Crystal record: ZnCuSi (P-62m)

ZnCuSi was modelled from ScCuSi (P-62m) by replacing Sc by Zn.

We optimised the atoms and lattice with plane-wave PBE in VASP, keeping the symmetry. For comparison we relaxed it with the machine-learned potential SevenNet-0.

Computing times, on virtual CPUs of a shared server
Method | k-points | One run
PBE (VASP) | 6×6×9 | not given
r2SCAN (GPAW) | 6×6×9 | 7.3 min on 8 CPUs
SevenNet-0 | n/a | under 1 s on 1 CPU
One run is the wall time to compute the 9-atom cell from scratch, at fixed geometry with those k-points, plus any analysis of its bands, orbitals and charges, which differs between methods.

A machine-learned potential finds that this structure, once disturbed, distorts and gains at least 77 meV per atom. The density of states is a broadened average over interpolated bands, and can be 20% or more from the value at the Fermi level itself.

{"space_group": "P-62m (No. 189)", "abc_angstrom": [6.277, 6.277, 3.85], "angles": [90, 90, 120], "sites": [["Si", "2c", 0.3333, 0.6667, 0], ["Si", "1b", 0, 0, 0.5], ["Zn", "3g", 0, 0.5887, 0.5], ["Cu", "3f", 0, 0.2473, 0]]}

Property | PBE | SevenNet-0
Formation energy (eV/atom) | 0.157 | 0.046
Volume per atom (Å³) | 14.60 | 14.48
Bulk modulus (GPa) | n/a | 113
Density of states at E_F (states/eV per atom) | 0.40 | n/a
Highest phonon at Γ (cm⁻¹) | n/a | 302

It has no band gap in PBE.

At 0 K, local-orbital PBEsol in the program SIESTA finds it unstable against strain. In PBE it is unstable against its elements.